Computed properties of CdSn3Cu2O6 (P4mm)

CdSn3Cu2O6 was derived from CdSn3Zn2O6 (P4mm; itself made from SnO by substitution) by replacing Zn by Cu.

How was it computed?
The geometry is from PBE+D3(BJ) (VASP, 520 eV cutoff) under symmetry constraints.

Computing times, on virtual CPUs of a shared server
Method | k-points | One run
PBE+D3(BJ) (VASP) | 8×8×3 | 4.7 min on 4 CPUs
One run is the wall time to compute the 12-atom cell from scratch, at fixed geometry with those k-points, plus any analysis of its bands, orbitals and charges, which differs between methods.

A machine-learned potential finds that this structure, once disturbed, distorts and gains at least 8 meV per atom. The density of states is a broadened average over interpolated bands, and can be 20% or more from the value at the Fermi level itself. PBE+D3(BJ) often misses the gap of magnetic compounds like this one. The spins were started parallel, and another order may lie lower. A review of the runs doubts the density of states, as the average over energy may be far from the value at the Fermi level itself, and can even change the other way.

Where are the atoms?
data_CdSn3Cu2O6
_symmetry_space_group_name_H-M 'P4mm'
_symmetry_Int_Tables_number 99
_cell_length_a 3.885
_cell_length_b 3.885
_cell_length_c 11.727
_cell_angle_alpha 90
_cell_angle_beta 90
_cell_angle_gamma 90
loop_
_atom_site_label
_atom_site_fract_x
_atom_site_fract_y
_atom_site_fract_z
O1 0 0.5 0.0542
O2 0 0.5 0.3343
O3 0 0.5 0.6534
Cu1 0 0 0.0821
Cu2 0 0 0.3537
Cd1 0.5 0.5 0.2369
Sn1 0.5 0.5 0.5477
Sn2 0 0 0.7455
Sn3 0.5 0.5 0.9502

What does the calculation predict?
Method | Formation energy (eV/atom) | Spin moment per atom (μB) | Volume per atom (Å³) | Density of states within 0.4 eV of E_F (states/eV per atom)
PBE+D3(BJ) | −0.914 | 0.02 | 14.75 | 0.26

It has no band gap in PBE+D3(BJ), and the states at the Fermi level are mainly O p and Cu d. Local-orbital LDA in the program CP2K has no result, as it failed a test of convergence.